Relaxed structures: InSnI2Br

In InSnI2Br, every Sn atom was replaced by Ge or Pb. Each began in the structure of InSnI2Br, and the atoms and the lattice relaxed within its symmetry.

InSnI2Br (Cm), relaxed in r2SCAN:
{"group": "Cm", "cell": {"a": 14.861, "b": 4.575, "c": 12.451, "beta": 105.36}, "sites": [["Br", "2a", 0.1503, 0.5, 0.6168], ["Br", "2a", 0.3629, 0.5, 0.1287], ["I", "2a", 0.1048, 0.5, 0.211], ["I", "2a", 0.1326, 0, 0.8883], ["I", "2a", 0.3503, 0, 0.4083], ["I", "2a", 0.3877, 0, 0.7631], ["In", "2a", 0.0098, 0, 0.3565], ["In", "2a", 0.4956, 0.5, 0.6297], ["Sn", "2a", 0.2431, 0, 0.17], ["Sn", "2a", 0.2629, 0.5, 0.8277]]}

InGeI2Br (Cm), relaxed in PBEsol:
{"group": "Cm", "cell": {"a": 14.346, "b": 4.254, "c": 11.586, "beta": 104.77}, "sites": [["Br", "2a", 0.1559, 0.5, 0.6138], ["Br", "2a", 0.3598, 0.5, 0.1128], ["Ge", "2a", 0.2468, 0, 0.164], ["Ge", "2a", 0.257, 0.5, 0.8297], ["I", "2a", 0.1098, 0.5, 0.1972], ["I", "2a", 0.1347, 0, 0.8982], ["I", "2a", 0.3446, 0, 0.4096], ["I", "2a", 0.3893, 0, 0.788], ["In", "2a", 0.0134, 0, 0.3571], ["In", "2a", 0.4886, 0.5, 0.6296]]}

InGeI2Br (Cm), relaxed in r2SCAN+rVV10+SOC:
{"group": "Cm", "cell": {"a": 14.389, "b": 4.293, "c": 11.604, "beta": 103.74}, "sites": [["Br", "2a", 0.1633, 0.5, 0.6108], ["Br", "2a", 0.362, 0.5, 0.1177], ["Ge", "2a", 0.2474, 0, 0.1688], ["Ge", "2a", 0.2562, 0.5, 0.8247], ["I", "2a", 0.1057, 0.5, 0.1938], ["I", "2a", 0.1345, 0, 0.8949], ["I", "2a", 0.3357, 0, 0.4109], ["I", "2a", 0.3931, 0, 0.7909], ["In", "2a", 0.0109, 0, 0.3563], ["In", "2a", 0.4912, 0.5, 0.631]]}

InPbI2Br (Cm), relaxed in PBEsol:
{"group": "Cm", "cell": {"a": 14.78, "b": 4.538, "c": 12.074, "beta": 105.26}, "sites": [["Br", "2a", 0.1404, 0.5, 0.6063], ["Br", "2a", 0.3614, 0.5, 0.113], ["I", "2a", 0.1016, 0.5, 0.2101], ["I", "2a", 0.1291, 0, 0.8949], ["I", "2a", 0.3611, 0, 0.4171], ["I", "2a", 0.3935, 0, 0.7722], ["In", "2a", 0.0127, 0, 0.3601], ["In", "2a", 0.4947, 0.5, 0.6271], ["Pb", "2a", 0.2417, 0, 0.1667], ["Pb", "2a", 0.2638, 0.5, 0.8324]]}

InPbI2Br (Cm), relaxed in r2SCAN+rVV10+SOC:
{"group": "Cm", "cell": {"a": 14.615, "b": 4.588, "c": 11.919, "beta": 102.57}, "sites": [["Br", "2a", 0.1503, 0.5, 0.602], ["Br", "2a", 0.3663, 0.5, 0.1108], ["I", "2a", 0.0987, 0.5, 0.2067], ["I", "2a", 0.1248, 0, 0.8971], ["I", "2a", 0.3482, 0, 0.4206], ["I", "2a", 0.3971, 0, 0.7778], ["In", "2a", 0.0036, 0, 0.3565], ["In", "2a", 0.0048, 0, 0.6281], ["Pb", "2a", 0.2438, 0, 0.169], ["Pb", "2a", 0.2625, 0.5, 0.8314]]}

InPbI2Br (Cm), held on the lattice of InSnI2Br, relaxed in r2SCAN:
{"group": "Cm", "cell": {"a": 14.86, "b": 4.573, "c": 12.445, "beta": 105.34}, "sites": [["Br", "2a", 0.1477, 0.5, 0.6136], ["Br", "2a", 0.36, 0.5, 0.1167], ["I", "2a", 0.096, 0.5, 0.2033], ["I", "2a", 0.1323, 0, 0.8951], ["I", "2a", 0.3544, 0, 0.4126], ["I", "2a", 0.3951, 0, 0.772], ["In", "2a", 0.0015, 0, 0.6285], ["In", "2a", 0.0068, 0, 0.3569], ["Pb", "2a", 0.238, 0, 0.1664], ["Pb", "2a", 0.2683, 0.5, 0.835]]}

InPbI2Br (Cm), held on the lattice of InSnI2Br, relaxed in PBEsol:
{"group": "Cm", "cell": {"a": 14.587, "b": 4.48, "c": 12.034, "beta": 105.25}, "sites": [["Br", "2a", 0.1425, 0.5, 0.6038], ["Br", "2a", 0.3647, 0.5, 0.112], ["I", "2a", 0.099, 0.5, 0.2073], ["I", "2a", 0.1255, 0, 0.8955], ["I", "2a", 0.3582, 0, 0.4186], ["I", "2a", 0.3944, 0, 0.773], ["In", "2a", 0.0167, 0, 0.3644], ["In", "2a", 0.4932, 0.5, 0.6258], ["Pb", "2a", 0.2429, 0, 0.166], ["Pb", "2a", 0.2628, 0.5, 0.8336]]}

InPbI2Br (Cm), held on the lattice of InSnI2Br, relaxed in r2SCAN+rVV10+SOC:
{"group": "Cm", "cell": {"a": 14.437, "b": 4.557, "c": 11.665, "beta": 100.36}, "sites": [["Br", "2a", 0.1518, 0.5, 0.5983], ["Br", "2a", 0.3736, 0.5, 0.1042], ["I", "2a", 0.103, 0.5, 0.2097], ["I", "2a", 0.1173, 0, 0.9013], ["I", "2a", 0.3445, 0, 0.4224], ["I", "2a", 0.3956, 0, 0.7797], ["In", "2a", 0.002, 0, 0.3566], ["In", "2a", 0.0057, 0, 0.629], ["Pb", "2a", 0.2498, 0, 0.1675], ["Pb", "2a", 0.2567, 0.5, 0.8313]]}
